Relaxed structures: LaCuAg3Si2

In LaCuAg3Si2, every Cu atom was replaced by Zn, Cd or Au. Each began in the structure of LaCuAg3Si2, and the atoms and the lattice relaxed within its symmetry.

LaCuAg3Si2 (Amm2), relaxed in PBEsol (VASP):
{"group": "Amm2", "cell": {"a": 4.156, "b": 4.258, "c": 13.963}, "sites": [["Ag", "2a", 0, 0, 0.315], ["Ag", "2b", 0.5, 0, 0.182], ["Ag", "2b", 0.5, 0, 0.815], ["Cu", "2a", 0, 0, 0.6778], ["La", "2a", 0, 0, 0.0028], ["Si", "2b", 0.5, 0, 0.4185], ["Si", "2b", 0.5, 0, 0.589]]}

LaCdAg3Si2 (Amm2), held on the lattice of LaCuAg3Si2, relaxed in PBEsol (VASP):
{"group": "Amm2", "cell": {"a": 4.156, "b": 4.258, "c": 13.963}, "sites": [["Ag", "2a", 0, 0, 0.3179], ["Ag", "2b", 0.5, 0, 0.179], ["Ag", "2b", 0.5, 0, 0.8226], ["Cd", "2a", 0, 0, 0.6882], ["La", "2a", 0, 0, 0.9998], ["Si", "2b", 0.5, 0, 0.4148], ["Si", "2b", 0.5, 0, 0.5776]]}
